Crystal record: WPt5 (Cmmm)

This crystal was built from CrPt5 (Cmmm) by replacing Cr by W.

Method
We optimised the atoms and lattice with plane-wave r2SCAN in our DFT code, keeping the symmetry. For comparison we relaxed it with the hybrid HSE06 (our DFT code), PBEsol (our DFT code) and the machine-learned potential MACE-MPA-0.

Computing times, on virtual CPUs of a shared AMD EPYC server
Method | k-points | One run
r2SCAN (our DFT code) | 10×10×10 | 95 s on 1 CPU
r2SCAN (VASP) | 10×10×10 | not given
PBEsol (our DFT code) | 10×10×10 | 63 s on 1 CPU
TM (VASP) | 10×10×10 | not given
r2SCAN+rVV10 (our DFT code) | 10×10×10 | 50 s on 1 CPU
HSE06 (our DFT code) | 8×8×8 | 34 s on 8 CPUs
HISS (our DFT code) | 8×8×8 | 38 s on 8 CPUs
MACE-MPA-0 | n/a | under 1 s on 1 CPU
One run is the wall time to compute the 6-atom cell from scratch, at fixed geometry with those k-points, plus any analysis of its bands, orbitals and charges, which differs between methods.

HSE06 tends to make a metal's bands too wide and its moments too large, so a GGA is often nearer to measurement. The density of states is a broadened average over interpolated bands, and can be 20% or more from the value at the Fermi level itself.

Structure
data_WPt5
_symmetry_space_group_name_H-M 'Cmmm'
_symmetry_Int_Tables_number 65
_cell_length_a 3.919
_cell_length_b 11.78
_cell_length_c 3.982
_cell_angle_alpha 90
_cell_angle_beta 90
_cell_angle_gamma 90
loop_
_atom_site_label
_atom_site_fract_x
_atom_site_fract_y
_atom_site_fract_z
W1 0 0 0
Pt1 0 0.5 0.5
Pt2 0 0.3425 0
Pt3 0 0.1629 0.5

Properties
Property | Method and value
Formation energy (eV/atom) | r2SCAN gives −0.205, HSE06 gives −0.254, PBEsol gives −0.218, MACE-MPA-0 gives −0.224
Volume per atom (Å³) | r2SCAN gives 15.32, HSE06 gives 15.18, PBEsol gives 15.08, MACE-MPA-0 gives 15.63
Bulk modulus (GPa) | PBEsol gives 293, MACE-MPA-0 gives 271
Density of states at E_F (states/eV per atom) | r2SCAN gives 0.84, HSE06 gives 0.58, PBEsol gives 0.91
Shear modulus (GPa) | PBEsol gives 102, MACE-MPA-0 gives 86
Debye temperature from elasticity (K) | PBEsol gives 297, MACE-MPA-0 gives 275
Highest phonon at Γ (cm⁻¹) | r2SCAN gives 182, HSE06 gives 187, PBEsol gives 186, MACE-MPA-0 gives 168

It has no band gap in r2SCAN, and the states at the Fermi level are mainly Pt d and W d. It has none in HSE06 or HISS either.

Stability
At 0 K, r2SCAN finds no imaginary vibration at the zone centre.